Crystal record: Sc2TiC2 (C2/m)

Sc2TiC2 was modelled from Sc2MnC2 (C2/m) by replacing Mn by Ti.

How was it computed?
We optimised the atoms and lattice with plane-wave r2SCAN in VASP, keeping the symmetry. We then ran MGGAC (VASP) on the result. For comparison we relaxed it with PBEsol (VASP) and the machine-learned potential PET-OMat-S.

Computing times, on virtual CPUs of a shared Intel Xeon server
Method | k-points | One run
r2SCAN (VASP) | 8×8×6 | not given
PBEsol (VASP) | 8×8×6 | not given
MGGAC (VASP) | 8×8×6 | not given
LAK (VASP) | 8×8×6 | not given
PET-OMat-S | n/a | under 1 s on 1 CPU
PBEsol+DMFT (w2dynamics) | 8×8×6 | 8.2 min on 8 CPUs
One run is the wall time to compute the 10-atom cell from scratch, at fixed geometry with those k-points, plus any analysis of its bands, orbitals and charges, which differs between methods. DMFT's k-points and times are for primitive cells, which can have fewer atoms, and one run covers its bands and all the iterations of its loop.

The formation energy's elemental references include diamond-cubic C. Optical values are for the mean permittivity over polarisations, from direct transitions, broadened by 0.1 eV or more, and lack excitons, local fields and phonons. They have a k-mesh of their own (12×12×8), which can leave them a few per cent off. Free electrons have Gaussian fillings of 0.2 eV here, and an assumed damping of 0.1 eV. In tests on known metals, the reflectance of orange or red light was typically 5 points off, but up to 30 in coloured ones such as copper and gold. In tests on known crystals, the index and extinction at 193 nm were typically 0.1 off, and at times 0.6. MGGAC is a meta-GGA whose exchange comes from a model hole and depends on the kinetic energy density alone. The density of states is a broadened average over interpolated bands, and can be 20% or more from the value at the Fermi level itself.

Where are the atoms?
data_Sc2TiC2
_symmetry_space_group_name_H-M 'C2/m'
_symmetry_Int_Tables_number 12
_cell_length_a 10.345
_cell_length_b 4.669
_cell_length_c 6.479
_cell_angle_alpha 90
_cell_angle_beta 111.27
_cell_angle_gamma 90
loop_
_atom_site_label
_atom_site_fract_x
_atom_site_fract_y
_atom_site_fract_z
C1 0.1768 0 0.1051
C2 0.5016 0 0.273
Sc1 0.0099 0 0.2419
Sc2 0.6682 0 0.0834
Ti1 0.3483 0 0.3985

What does the calculation predict?
Property | Method and value
Formation energy (eV/atom) | r2SCAN gives −0.678, PBEsol gives −0.537, PET-OMat-S gives −0.540
Volume per atom (Å³) | r2SCAN gives 14.58, PBEsol gives 14.13, PET-OMat-S gives 14.61
Reflectance at 589 nm (%) | r2SCAN gives 40.6, PBEsol gives 43.5
Refractive index at 589 nm | r2SCAN gives 2.98, PBEsol gives 2.82
Extinction coefficient at 193 nm | r2SCAN gives 1.89, PBEsol gives 1.89
Bulk modulus (GPa) | PET-OMat-S gives 118
Density of states at E_F (states/eV per atom) | r2SCAN gives 0.33, PBEsol gives 0.45, MGGAC gives 0.20

It has no band gap in r2SCAN, and the states at the Fermi level are mainly Sc d and Ti d. Dynamical mean-field theory (PBEsol+DMFT in w2dynamics; U = 3.7 eV and J = 0.57 eV on Ti d) describes the paramagnet at 600 K. Such results depend on U and J. The paramagnet is a Fermi liquid. It has a mass enhancement of 1.0 and no large unscreened d moment.

What is known of its stability?
At 0 K, PET-OMat-S finds no imaginary vibration in a supercell of 80 atoms.